Relaxed structures: Mg2Zn5O7

The amount of Cu in Mg2Zn5O7 was varied, by putting it in place of one Zn atom (site 2 of 3) in cells of 28 and 14 atoms. In each cell the atoms and the lattice relaxed.

Mg2Zn5O7 (Immm), relaxed in PBEsol:
{"group": "Immm", "cell": {"a": 3.01, "b": 4.249, "c": 21.021}, "sites": [["Mg", "4i", 0, 0, 0.2139], ["O", "2b", 0, 0.5, 0.5], ["O", "4j", 0, 0.5, 0.0719], ["O", "4j", 0, 0.5, 0.2161], ["O", "4j", 0, 0.5, 0.3557], ["Zn", "2c", 0, 0, 0.5], ["Zn", "4i", 0, 0, 0.0719], ["Zn", "4i", 0, 0, 0.3561]]}

Cu substituting for Zn (site 2 of 3) in Mg2Zn5O7 (Immm), 10% Cu, spin-polarized, relaxed in r2SCAN:
28
Lattice="3.0204 4.2195 0.0404 3.0207 -4.2197 0.0403 -1.6511 -2.1098 -10.5707" pbc="T T T"
Zn 2.816 -4.224 -10.501
O 1.2 -4.223 -9.092
Zn 1.345 -2.128 -9.02
Zn 4.366 -2.099 -8.98
O 1.272 -0.004 -8.96
Cu 2.914 -4.224 -7.47
O 2.95 -2.169 -7.462
O -0.069 -2.058 -7.496
Zn 2.907 -0.003 -7.478
O 1.527 -4.224 -6.009
Mg 1.484 -2.099 -6.014
Mg 1.482 2.092 -6.014
O 1.584 -0.003 -5.916
O 3.017 -2.122 -4.529
Mg 0.009 -0.002 -4.534
Mg 3.023 -0.005 -4.472
O 3.018 2.114 -4.516
Zn 1.492 -2.113 -3.029
O 1.493 -0.001 -3.02
O 4.514 -0.007 -3.008
Zn 1.489 2.105 -3.022
Zn 2.976 -4.22 -1.49
O 2.975 -2.114 -1.508
Zn 2.975 -0.008 -1.485
O 2.984 2.106 -1.46
O 1.422 0.017 0.018
O 4.443 -0.024 0.048
Zn 4.466 2.107 0.032

Cu substituting for Zn (site 2 of 3) in Mg2Zn5O7 (Immm), 10% Cu, spin-polarized, relaxed in PBEsol:
28
Lattice="3.0228 4.222 0.0405 3.0232 -4.2223 0.0404 -1.6529 -2.1111 -10.5609" pbc="T T T"
Zn 2.817 -4.226 -10.486
O 1.18 -4.225 -9.09
Zn 1.352 -2.131 -9.012
Zn 4.375 -2.099 -8.971
O 1.267 -0.004 -8.95
Cu 2.916 -4.226 -7.461
O 2.954 -2.174 -7.464
O -0.068 -2.056 -7.496
Zn 2.908 -0.003 -7.471
O 1.527 -4.226 -6.004
Mg 1.484 -2.101 -6.015
Mg 1.482 2.093 -6.015
O 1.594 -0.003 -5.911
O 3.02 -2.125 -4.524
Mg 0.01 -0.002 -4.528
Mg 3.028 -0.006 -4.46
O 3.022 2.117 -4.509
Zn 1.493 -2.114 -3.025
O 1.496 0.001 -3.011
O 4.52 -0.008 -2.998
Zn 1.49 2.106 -3.017
Zn 2.979 -4.221 -1.487
O 2.977 -2.115 -1.508
Zn 2.978 -0.009 -1.482
O 2.991 2.107 -1.456
O 1.42 0.023 0.017
O 4.443 -0.031 0.046
Zn 4.464 2.108 0.028

Cu substituting for Zn (site 2 of 3) in Mg2Zn5O7 (Immm), 20% Cu, relaxed in r2SCAN:
14
Lattice="-3.0593 0 0.1422 0 4.1783 0 2.0236 -2.0892 -10.8003" pbc="T T T"
Zn -0.784 2.097 -9.256
O -0.71 0.008 -9.231
Cu 0.232 0.008 -7.567
O 0.079 2.097 -7.49
Mg -1.465 2.097 -6.027
O -1.64 0.008 -5.899
Mg 0.001 0.008 -4.561
O 0.003 2.097 -4.566
O -1.457 0.008 -2.994
Zn -1.458 2.097 -3.015
Zn 0.145 0.008 -1.583
O 0.155 2.097 -1.534
Zn -1.309 2.097 0.048
O -1.27 0.008 0.054

Cu substituting for Zn (site 2 of 3) in Mg2Zn5O7 (Immm), 20% Cu, relaxed in PBEsol:
14
Lattice="-3.0474 0 0.0929 0 4.1773 0 1.8479 -2.0887 -10.6637" pbc="T T T"
O -0.915 0.008 -9.089
Zn -1.172 2.096 -9.054
Cu 0.21 0.008 -7.53
O 0.132 2.096 -7.517
Mg -1.474 2.096 -6.002
O -1.64 0.008 -5.911
O -0.01 2.096 -4.554
Mg -0.02 0.008 -4.522
O -1.495 0.008 -2.998
Zn -1.492 2.096 -3.001
Zn 0.085 0.008 -1.529
O 0.085 2.096 -1.516
O -1.342 0.008 0.034
Zn -1.399 2.096 0.039
